Magnetic moments of La2Fe9Co3P7 (P-6)

The starting structure is that of Nd2Fe12P7 (P-6), with the Fe on one of its sites replaced by Co, and Nd replaced by La.

Method
VASP relaxed the atoms and the lattice in PBE, with PBE PAW potentials (P, Fe_pv, Co, La), a 520 eV cutoff, Gaussian smearing of 0.1 eV and 4×4×7 k-points along the computed cell's own vectors. The spins are collinear and spin–orbit coupling is left out, so no moment has an orbital part. An atom's moment is the part within a sphere round it, so the atoms' moments needn't add up to the cell's. In a test, a search of spin orders like the one below ended with antiparallel spins for three in four known antiferromagnets, and with parallel ones for seven in eight ferromagnets.

Computing times, on virtual CPUs of a shared server
Method | k-points | Work | Runs | Total CPU time
PBE (VASP) | 4×4×7 | 1 cell of 21 atoms, relaxed | 4 | 15 h
A total includes any relaxation, mostly from another method's geometry, and further runs for band edges, spin states, other properties or references, whose cells and meshes can differ.

The PBE formation energy is against the pure elements, each relaxed by the same method, and has no fitted corrections. In a test on known compounds, such values lay typically 0.05 eV per atom from measured enthalpies, and over 0.18 in one case of ten. It doesn't show whether the crystal is stable against other compounds.

Structure
The crystal is hexagonal, P-6 (No. 174), with a = 9.084 Å, c = 3.672 Å. These and the sites are of the conventional cell, and the computed one has 21 atoms.

Element | Site | Position | Spin moment in PBE (μB)
P | 3j | 0.4347, 0.0705, 0 | 0.00
P | 3k | 0.2304, 0.2734, 1/2 | 0.00
P | 1c | 1/3, 2/3, 0 | −0.01
Fe | 3j | 0.3908, 0.2989, 0 | −0.02
Fe | 3j | 0.1850, 0.3979, 0 | 0.28
Fe | 3k | 0.2824, 0.0486, 1/2 | −0.14
Co | 3k | 0.1130, 0.5660, 1/2 | 0.29
La | 1a | 0, 0, 0 | 0.00
La | 1f | 2/3, 1/3, 1/2 | −0.02

Results
Net spin moment of the 21-atom cell: PBE gives 1.09 μB
Formation energy: PBE gives −0.649 eV/atom
Volume: PBE gives 12.50 Å³ per atom

In PBE the state given has parallel spins, and no gap or one of under 0.1 eV. Its spins started with sizes of 3 μB on Fe and 2.5 μB on Co. The crystal was first relaxed from a start with parallel spins, and two other patterns of signs were then tried at that geometry. The first state is the one given. The nearest other had no atom with a moment of 0.1 μB or more, with a net moment of 0.00 μB for this cell, and lay within 1 meV per atom of Co or Fe of it, above or below. So small a difference leaves the true order open. The relaxation kept the symmetry of the atoms and their starting spins. Any distortions of under 0.02 Å were then averaged out.